HoNi4P2 (P42/mnm)

The starting structure is Materials Project mp-1104221.

Method
VASP relaxed the atoms and the lattice in PBE, with PBE PAW potentials (P, Ni_pv, Ho_3), a 520 eV cutoff, Gaussian smearing of 0.1 eV and 4×4×8 k-points along the computed cell's own vectors. The spins are collinear and spin–orbit coupling is left out, so no moment has an orbital part. An atom's moment is the part within a sphere round it, so the atoms' moments needn't add up to the cell's.

Computing times, on virtual CPUs of a shared server
Method | k-points | Work | Runs | Total CPU time
PBE (VASP) | 4×4×8 | 1 cell of 14 atoms, relaxed | 5 | 6 h
A total includes any relaxation, mostly from another method's geometry, and further runs for band edges, spin states, other properties or references, whose cells and meshes can differ.

The 4f electrons of Ho are frozen in the core, as in Ho³⁺, so no computed moment includes theirs. By Hund's rules the free ion has 10 μB, from spin and orbit together, and a crystal's field can lower that. The PBE formation energy is against the pure elements, each relaxed by the same method, and has no fitted corrections. In a test on known compounds, such values lay typically 0.05 eV per atom from measured enthalpies, and over 0.18 in one case of ten. It doesn't show whether the crystal is stable against other compounds.

Results
Net spin moment of the 14-atom cell, without the 4f electrons of Ho: PBE gives 0.00 μB
Formation energy: PBE gives −0.843 eV/atom
Volume: PBE gives 12.84 Å³ per atom

In PBE the state given has no atom with a moment of 0.1 μB or more, and no gap or one of under 0.1 eV. Its spins started with sizes of 1.5 μB on Ni. The crystal was first relaxed from a start with parallel spins, and two other patterns of signs were then tried at that geometry. Both ended with much the same moments as the first. An order that wasn't tried may lie lower. The relaxation kept the symmetry of the atoms and their starting spins. Any distortions of under 0.02 Å were then averaged out.

Structure
The crystal is tetragonal, P42/mnm (No. 136), with a = 7.066 Å, c = 3.600 Å. These and the sites are of the conventional cell, and the computed one has 14 atoms.

Element | Site | Position | Spin moment in PBE, without the 4f electrons of Ho (μB)
P | 4g | 0.2206, 0.7794, 0 | 0.00
Ni | 8i | 0.0837, 0.3357, 0 | 0.00
Ho | 2b | 0, 0, 1/2 | 0.00